Relaxed structures: In2Te5

In In2Te5, a fraction x of the Te atoms was replaced by S. Every composition used one cell of 7 atoms with 5 of these sites, and the atoms and the lattice relaxed.

In2Te5 (C2/m), relaxed in rev-vdW-DF2 (VASP):
{"group": "C2/m", "cell": {"a": 13.458, "b": 4.37, "c": 9.831, "beta": 123.86}, "sites": [["In", "4i", 0.1147, 0.5, 0.3988], ["Te", "2a", 0, 0, 0], ["Te", "4i", 0.1064, 0.5, 0.8987], ["Te", "4i", 0.1792, 0, 0.6242]]}

In2Te4S (C2/m), unstable to distortion according to a learned potential, relaxed in rev-vdW-DF2 (VASP):
{"group": "C2/m", "cell": {"a": 13.324, "b": 4.178, "c": 9.548, "beta": 122.82}, "sites": [["In", "4i", 0.1129, 0.5, 0.386], ["S", "2a", 0, 0, 0], ["Te", "4i", 0.1022, 0.5, 0.9194], ["Te", "4i", 0.1736, 0, 0.6246]]}

In2Te4S (C2/m), unstable to distortion according to a learned potential, relaxed in r2SCAN+D3(BJ) (VASP):
{"group": "C2/m", "cell": {"a": 13.528, "b": 4.148, "c": 9.693, "beta": 123.44}, "sites": [["In", "4i", 0.115, 0.5, 0.3867], ["S", "2a", 0, 0, 0], ["Te", "4i", 0.0951, 0.5, 0.9148], ["Te", "4i", 0.1747, 0, 0.6191]]}

In2Te2S3 (C2/m), unstable to distortion according to a learned potential, relaxed in rev-vdW-DF2 (VASP):
{"group": "C2/m", "cell": {"a": 13.007, "b": 3.959, "c": 9.066, "beta": 123.09}, "sites": [["In", "4i", 0.118, 0.5, 0.4027], ["S", "2a", 0, 0, 0], ["S", "4i", 0.1885, 0, 0.6135], ["Te", "4i", 0.1062, 0.5, 0.9101]]}

In2Te2S3 (C2/m), unstable to distortion according to a learned potential, relaxed in r2SCAN+D3(BJ) (VASP):
{"group": "C2/m", "cell": {"a": 13.114, "b": 3.936, "c": 9.161, "beta": 123.18}, "sites": [["In", "4i", 0.1202, 0.5, 0.4025], ["S", "2a", 0, 0, 0], ["S", "4i", 0.1873, 0, 0.6074], ["Te", "4i", 0.0997, 0.5, 0.9043]]}

In2TeS4 (C2/m), relaxed in rev-vdW-DF2 (VASP):
{"group": "C2/m", "cell": {"a": 12.112, "b": 3.921, "c": 9.145, "beta": 123.68}, "sites": [["In", "4i", 0.1084, 0.5, 0.393], ["S", "4i", 0.0994, 0.5, 0.8941], ["S", "4i", 0.1755, 0, 0.6014], ["Te", "2a", 0, 0, 0]]}

In2S5 (C2/m), unstable to distortion according to a learned potential, relaxed in rev-vdW-DF2 (VASP):
{"group": "C2/m", "cell": {"a": 12.059, "b": 3.729, "c": 8.784, "beta": 123.49}, "sites": [["In", "4i", 0.1059, 0.5, 0.379], ["S", "2a", 0, 0, 0], ["S", "4i", 0.0987, 0.5, 0.9211], ["S", "4i", 0.1736, 0, 0.6062]]}
